Relaxed structures: TaNb2N3

In TaNb2N3, every N atom was replaced by C or P. Each began in the structure of TaNb2N3, and the atoms and the lattice relaxed within its symmetry.

TaNb2N3 (Cmmm), unstable to distortion according to a learned potential, relaxed in PBEsol (Quantum ESPRESSO):
{"group": "Cmmm", "cell": {"a": 4.376, "b": 13.143, "c": 4.375}, "sites": [["N", "2a", 0, 0, 0], ["N", "2c", 0, 0.5, 0.5], ["N", "4i", 0, 0.3324, 0], ["N", "4j", 0, 0.1693, 0.5], ["Nb", "2b", 0, 0.5, 0], ["Nb", "2d", 0, 0, 0.5], ["Nb", "4i", 0, 0.1645, 0], ["Ta", "4j", 0, 0.3361, 0.5]]}

TaNb2C3 (Cmmm), held on the lattice of TaNb2N3, relaxed in PBEsol (Quantum ESPRESSO):
{"group": "Cmmm", "cell": {"a": 4.377, "b": 13.142, "c": 4.375}, "sites": [["C", "2a", 0, 0, 0], ["C", "2c", 0, 0.5, 0.5], ["C", "4i", 0, 0.3329, 0], ["C", "4j", 0, 0.1679, 0.5], ["Nb", "2b", 0, 0.5, 0], ["Nb", "2d", 0, 0, 0.5], ["Nb", "4i", 0, 0.1657, 0], ["Ta", "4j", 0, 0.3346, 0.5]]}
